Trigonal ZrWSSe3 from first principles

This crystal was modelled from Mo2SSe3 (P3m1; itself made from MoSe2 by substitution) by rearranging the S and Se atoms into a pattern of space group P-3m1, then replacing Mo by Zr, then making a 2 + 2 superlattice of Zr and W (0001) planes.

Method
The DFT code relaxed the cell in rVV10, with the DFT code's soft PAW datasets, plane waves to 420 eV, Gaussian smearing of 0.1 eV. That geometry also served for r2SCAN.

Computing times, on virtual CPUs of a shared Intel Xeon (Granite Rapids) server
Method | k-points | One run
rVV10 | 10×10×1 | 63 s on 1 CPU
r2SCAN | 10×10×1 | 2.5 min on 2 CPUs
One run is the wall time to compute the 12-atom cell from scratch, at fixed geometry with those k-points, plus any analysis of its bands, orbitals and charges, which differs between methods.

The density of states is a broadened average over interpolated bands, and can be 20% or more from the value at the Fermi level itself. The formation energy's elemental references include the S8 molecule. The geometry comes from the rVV10 functional, which tends to make lattice constants too large, by up to about 3%.

Structure
data_ZrWSSe3
_symmetry_space_group_name_H-M 'P-3m1'
_symmetry_Int_Tables_number 164
_cell_length_a 3.507
_cell_length_b 3.507
_cell_length_c 25.763
_cell_angle_alpha 90
_cell_angle_beta 90
_cell_angle_gamma 120
loop_
_atom_site_label
_atom_site_fract_x
_atom_site_fract_y
_atom_site_fract_z
S1 0.6667 0.3333 0.3074
Se1 0.3333 0.6667 0.1887
Se2 0.3333 0.6667 0.0612
Se3 0.6667 0.3333 0.4382
W1 0.6667 0.3333 0.1249
Zr1 0.3333 0.6667 0.3684

Properties
Property | Method and value
Formation energy (eV/atom) | rVV10 gives −0.849
Volume per atom (Å³) | rVV10 gives 22.86
Density of states within 0.4 eV of E_F (states/eV per atom) | rVV10 gives 0.26, r2SCAN gives 0.20

It has no band gap in rVV10, and the states at the Fermi level are mainly Zr d and W d. The tight-binding model GFN1-xTB disagrees on the volume per atom, giving 20.55 Å³.